TaNbPd3 (Cmcm)

TaNbPd3 was modelled from Nb2Au3 (I4/mmm) by replacing 50% of the Nb by Ta in an ordered pattern, then replacing Au by Pd.

We optimised the atoms and lattice with plane-wave r2SCAN, keeping the symmetry. For comparison we relaxed it with the hybrid HSE12s, PBEsol and the machine-learned potential PET-OMAD-S.

Computing times, on virtual CPUs of a shared AMD EPYC server
Method | k-points | One run
r2SCAN | 8×8×8 | 2.4 min on 1 CPU
PBEsol | 8×8×8 | 80 s on 1 CPU
HSE12s | 8×8×8 | 1.7 min on 16 CPUs
PET-OMAD-S | n/a | under 1 s on 1 CPU
One run is the wall time to compute the 10-atom cell from scratch, at fixed geometry with those k-points, plus any analysis of its bands, orbitals and charges, which differs between methods.

HSE12s tends to make a metal's bands too wide and its moments too large, so a GGA is often nearer to measurement. HSE12s is a refit of the screened hybrid HSE06, with more exact exchange of half the range. The density of states is a broadened average over interpolated bands, and can be 20% or more from the value at the Fermi level itself.

The crystal is orthorhombic (Cmcm). Its primitive cell in extended XYZ format, in Å:
10
Lattice="2.8215 2.8215 0 2.8232 -2.8232 0 -1.4107 -1.4107 -9.9678" pbc="T T T"
Ta 1.411 1.411 -2.042
Ta 2.822 -0.001 -7.925
Nb 1.412 -1.412 -2.021
Nb 0 0 -7.947
Pd 1.411 1.411 -9.967
Pd 2.822 -0.001 -0.001
Pd 1.411 1.411 -6.003
Pd 1.412 -1.412 -6.002
Pd 2.822 -0.001 -3.965
Pd 0 0 -3.966

At 0 K, r2SCAN finds no imaginary vibration at the zone centre.

Formation energy (eV/atom): r2SCAN gives −0.325, PBEsol gives −0.350, PET-OMAD-S gives −0.341
Volume per atom (Å³): r2SCAN gives 15.88, HSE12s gives 15.78, PBEsol gives 15.55, PET-OMAD-S gives 15.53
Bulk modulus (GPa): PBEsol gives 211, PET-OMAD-S gives 185
Density of states at E_F (states/eV per atom): r2SCAN gives 0.65, HSE12s gives 0.48, PBEsol gives 0.67
Shear modulus (GPa): PBEsol gives 79, PET-OMAD-S gives 80
Debye temperature from elasticity (K): PBEsol gives 335, PET-OMAD-S gives 336

It has no band gap in r2SCAN, and the states at the Fermi level are mainly Pd d, Nb d and Ta d. It has none in HSE12s either.